Computed properties of Zr6C2N (P-31m)

The starting structure is a calculated one from the Alexandria database (agm005787011).

How was it computed?
r2SCAN: meta-GGA DFT (our DFT code), gave the structure
HSE06: hybrid DFT (our DFT code), relaxed for itself
PBEsol: plane-wave DFT (our DFT code), relaxed for itself

Computing times, on virtual CPUs of a shared AMD EPYC server
Method | k-points | One run
r2SCAN (our DFT code) | 6×6×6 | 47 s on 1 CPU
PBEsol (our DFT code) | 6×6×6 | 23 s on 1 CPU
rMS-RPBEl (VASP) | 6×6×6 | not given
r2SCAN+SOC (our DFT code) | 6×6×6 | 79 s on 1 CPU
HSE06 (our DFT code) | 6×6×6 | 53 s on 4 CPUs
HSE12s (our DFT code) | 6×6×6 | 56 s on 4 CPUs
One run is the wall time to compute the 9-atom cell from scratch, at fixed geometry with those k-points, plus any analysis of its bands, orbitals and charges, which differs between methods.

The formation energy's elemental references include diamond-cubic C. HSE06 tends to make a metal's bands too wide and its moments too large, so a GGA is often nearer to measurement. The density of states is a broadened average over interpolated bands, and can be 20% or more from the value at the Fermi level itself.

What does the calculation predict?
Property | r2SCAN | HSE06 | PBEsol
Formation energy (eV/atom) | −0.945 | −0.924 | −0.882
Volume per atom (Å³) | 17.04 | 16.91 | 16.51
Density of states at E_F (states/eV per atom) | 0.85 | 0.63 | 0.91
Highest phonon at Γ (cm⁻¹) | n/a | n/a | 583

It has no band gap in r2SCAN, and the states at the Fermi level are mainly Zr d. It has none in HSE06 or HSE12s either.

What is known of its stability?
At 0 K, the machine-learned potential MACE-MPA-0 finds no imaginary vibration in a supercell of 72 atoms.

Where are the atoms?
The crystal is trigonal (P-31m). Its primitive cell in JSON:
{"lattice_angstrom": [[5.7344, 0.0, 0.0], [-2.8672, 4.9661, 0.0], [0.0, 0.0, 5.3867]], "species": ["C", "C", "N", "Zr", "Zr", "Zr", "Zr", "Zr", "Zr"], "fractional": [[0.3333, 0.6667, 0.0], [0.6667, 0.3333, 0.0], [0.0, 0.0, 0.0], [0.3313, 0.0, 0.2359], [0.6687, 0.0, 0.7641], [0.0, 0.3313, 0.2359], [0.0, 0.6687, 0.7641], [0.6687, 0.6687, 0.2359], [0.3313, 0.3313, 0.7641]]}